Trigonal CaZrP2 from first principles

CaZrP2 was modelled from CaZrBi2 (R-3m; itself made from ErAs by substitution) by replacing Bi by P.

Method
PBE: plane-wave DFT (ABINIT), gave the structure
MACE-MPA-0: machine-learned potential, relaxed for itself
LDA: plane-wave DFT (GPAW), relaxed for itself

Computing times, on virtual CPUs of a shared server
Method | k-points | One run
PBE (ABINIT) | 12×12×12 | 2.8 min on 8 CPUs
LDA (GPAW) | 12×12×12 | not given
TPSS (VASP) | 12×12×12 | not given
MACE-MPA-0 | n/a | under 1 s on 1 CPU
One run is the wall time to compute the 4-atom cell from scratch, at fixed geometry with those k-points, plus any analysis of its bands, orbitals and charges, which differs between methods.

The density of states is a broadened average over interpolated bands, and can be 20% or more from the value at the Fermi level itself. The formation energy's elemental references include orthorhombic P. The Fermi velocity is from interpolated bands, which at times puts it 10 to 20% too low.

Structure
The crystal is trigonal (R-3m). Its primitive cell in POSCAR format:
CaZrP2
1.0
1.9244 3.3331 0
-1.9244 3.3331 0
0 -2.2221 6.6143
Ca Zr P
1 1 2
Direct
0 0 0
0.5 0.5 0.5
0.2416 0.2416 0.7249
0.7584 0.7584 0.2751

Properties
Property | PBE | MACE-MPA-0 | LDA
Formation energy (eV/atom) | −1.306 | −1.277 | −1.366
Volume per atom (Å³) | 21.21 | 21.32 | 19.94
Bulk modulus (GPa) | n/a | 77 | n/a
Density of states at E_F (states/eV per atom) | 0.15 | n/a | 0.16
Shear modulus (GPa) | n/a | 55 | n/a
Debye temperature from elasticity (K) | n/a | 455 | n/a
Highest phonon at Γ (cm⁻¹) | n/a | 313 | n/a
Mean Fermi velocity (10⁵ m/s) | 5.7 | n/a | 6.2

It has no band gap in PBE, and the states at the Fermi level are mainly P p and Zr d.

Stability
At 0 K, local-orbital BLYP in the program SIESTA finds no imaginary vibration at the zone centre.